TiVS4 (P-3m1)

TiVS4 was derived from HfVS4 (P-3m1; itself made from HfS2 by substitution) by replacing Hf by Ti.

Method
VASP relaxed the cell in PBE+D3(BJ), with PBE PAW potentials (S, Ti_sv, V_sv), a 500 eV cutoff, Gaussian smearing of 0.1 eV. That geometry also served for r2SCAN (GPAW).

Computing times, on virtual CPUs of a shared server
Method | k-points | One run
PBE+D3(BJ) (VASP) | 12×12×2 | not given
r2SCAN (GPAW) | 12×12×2 | 8.4 min on 8 CPUs
One run is the wall time to compute the 12-atom cell from scratch, at fixed geometry with those k-points, plus any analysis of its bands, orbitals and charges, which differs between methods.

The density of states is a broadened average over interpolated bands, and can be 20% or more from the value at the Fermi level itself. The formation energy's elemental references include the S8 molecule. The spins were started parallel, and another order may lie lower.

Structure
data_TiVS4
_symmetry_space_group_name_H-M 'P-3m1'
_symmetry_Int_Tables_number 164
_cell_length_a 3.26
_cell_length_b 3.26
_cell_length_c 22.087
_cell_angle_alpha 90
_cell_angle_beta 90
_cell_angle_gamma 120
loop_
_atom_site_label
_atom_site_fract_x
_atom_site_fract_y
_atom_site_fract_z
S1 0.6667 0.3333 0.0599
S2 0.6667 0.3333 0.3121
S3 0.3333 0.6667 0.193
S4 0.3333 0.6667 0.4409
V1 0 0 0.3765
Ti1 0 0 0.1263

Properties
Formation energy (eV/atom): PBE+D3(BJ) gives −1.178
Spin moment per atom (μB): PBE+D3(BJ) gives 0.11, r2SCAN gives 0.16
Volume per atom (Å³): PBE+D3(BJ) gives 16.94
Density of states within 0.4 eV of E_F (states/eV per atom): PBE+D3(BJ) gives 0.44, r2SCAN gives 0.33

It has no band gap in PBE+D3(BJ), and the states at the Fermi level are mainly V d and S p.